Computed properties of Zn2Cd3S3Te2 (R3m)

This crystal was derived from Mg2Cd3S3Te2 (R3m; itself made from CdS by substitution) by replacing Mg by Zn.

Method
Our DFT code relaxed the cell in r2SCAN, with our DFT code's soft PAW datasets, plane waves to 500 eV, Gaussian smearing of 0.02 eV. That geometry also served for the hybrid HSE06 (VASP). A copy was also relaxed with PBEsol (our DFT code).

Computing times, on virtual CPUs of a shared AMD EPYC server
Method | k-points | One run
r2SCAN (our DFT code) | 7×7×7 | 2.9 min on 1 CPU
PBEsol (our DFT code) | 7×7×7 | 1.8 min on 1 CPU
revTPSS (VASP) | 7×7×7 | not given
SCAN0 (VASP) | 4×4×4 | not given
HSE06 (VASP) | 4×4×4 | not given
One run is the wall time to compute the 10-atom cell from scratch, at fixed geometry with those k-points, plus any analysis of its bands, orbitals and charges, which differs between methods.

Spin-orbit coupling is left out of the properties listed below, though the crystal holds Te. The formation energy's elemental references include the S8 molecule.

Structure
The crystal is trigonal, R3m (No. 160, hexagonal axes), with a = 4.210 Å, c = 52.045 Å. Its sites are Zn 3a (0, 0, 0.0048), 3a (0, 0, 0.3946); S 3a (0, 0, 0.0495), 3a (0, 0, 0.8515), 3a (0, 0, 0.2493); Cd 3a (0, 0, 0.8031), 3a (0, 0, 0.2005), 3a (0, 0, 0.5987); Te 3a (0, 0, 0.4452), 3a (0, 0, 0.6529).

Properties
Property | r2SCAN | HSE06 | PBEsol
Band gap (eV) | 0.29 | 0.74 | 0.00
Formation energy (eV/atom) | −0.681 | n/a | −0.511
Volume per atom (Å³) | 26.63 | n/a | 25.94
Bulk modulus (GPa) | 54 | n/a | 55
Shear modulus (GPa) | 19 | n/a | 19
Debye temperature from elasticity (K) | 218 | n/a | 213

The r2SCAN gap is so narrow that the bands may be crossed or inverted. SCAN0 typically makes a semiconductor's gap 0.7 eV too wide. The hybrid SCAN0 in the program VASP disagrees on the band gap, giving 1.54 eV.

Stability
At 0 K, PBEsol finds no imaginary vibration at the zone centre.